Relaxed structures: Na3PS2Se2

In Na3PS2Se2, every Na atom was replaced by Li or K. Each began in the structure of Na3PS2Se2, and the atoms and the lattice relaxed within its symmetry.

Li3PS2Se2 (Fmm2), unstable to distortion according to a learned potential, relaxed in PBE:
{"group": "Fmm2", "cell": {"a": 8.995, "b": 9.187, "c": 8.449}, "sites": [["Li", "4a", 0, 0, 0.3448], ["Li", "8b", 0.25, 0.25, 0.1733], ["P", "4a", 0, 0, 0.9649], ["S", "8d", 0.1882, 0, 0.1057], ["Se", "8c", 0, 0.2001, 0.8161]]}
